Relaxed structures: La2Ti2O7

The amount of N in La2Ti2O7 was varied, by putting it in place of one O atom (site 2 of 7) in cells of 44 and 22 atoms. In each cell the atoms and the lattice relaxed.

N substituting for O (site 2 of 7) in La2Ti2O7 (Cmc21), 3.57% N, spin-polarized, relaxed in PBEsol:
44
Lattice="3.9151 -0.0227 5.5112 3.9098 0.0186 -5.5076 1.9495 12.7195 -0.0459" pbc="T T T"
O 5.537 9.794 -5.28
Ti 3.91 4.205 -4.456
Ti 5.857 11.215 -4.206
O 3.897 5.6 -3.233
O 5.793 7.549 -3.133
O 4.019 0.253 -2.901
O 4.086 2.912 -2.506
O 5.842 10.366 -2.458
La 5.827 5.17 -1.907
Ti 5.858 8.577 -1.667
O 7.815 8.714 -1.621
O 1.978 1.254 -1.357
Ti 3.953 1.487 -1.409
La 3.923 11.402 -1.428
O 3.903 8.893 -1.281
La 7.804 11.292 -1.342
O 5.856 1.129 -1.119
O 1.974 7.164 -0.452
O 5.838 7.153 -0.456
O 3.933 5.192 -0.374
O 7.789 5.19 -0.423
O 2.026 12.424 -0.184
O 5.802 12.412 -0.182
O 6.175 9.765 0.236
O 3.916 2.34 0.333
O 7.805 2.361 0.303
La 7.814 7.619 0.816
La 3.914 7.532 0.931
Ti 3.92 4.134 1.111
O 1.936 3.98 1.181
O 3.908 11.239 1.34
Ti 5.867 11.19 1.292
La 1.926 1.419 1.376
La 5.861 1.398 1.449
O 5.885 3.923 1.35
O 7.817 11.613 1.501
O 3.915 5.576 2.318
O 5.935 7.552 2.392
O 3.805 0.297 2.587
N 3.798 2.874 2.912
O 5.882 10.386 3.065
La 5.893 5.193 3.653
Ti 5.885 8.587 3.859
Ti 3.871 1.431 4.133

N substituting for O (site 2 of 7) in La2Ti2O7 (Cmc21), 7.14% N, spin-polarized, relaxed in PBEsol:
22
Lattice="3.9291 0 0 0 -0.0215 5.4988 1.9645 -12.7409 0.049" pbc="T T T"
O 3.929 -2.952 0.28
O 1.965 -10.376 0.354
La 1.965 -5.194 0.897
Ti 1.965 -8.577 1.139
O 3.929 -8.752 1.262
Ti 3.929 -1.509 1.349
La 3.929 -11.296 1.53
O 1.965 -1.237 1.474
O 1.965 -7.157 2.351
O 3.929 -5.183 2.409
O 1.965 -12.417 2.597
N 1.965 -9.877 2.959
O 3.929 -2.343 3.098
La 3.929 -7.564 3.682
Ti 3.929 -4.153 3.878
O 1.965 -3.948 4.099
Ti 1.965 -11.335 4.205
La 1.965 -1.417 4.198
O 3.929 -11.621 4.317
O 1.965 -7.541 5.145
O 3.929 -5.595 5.077
O 3.929 -0.346 5.322
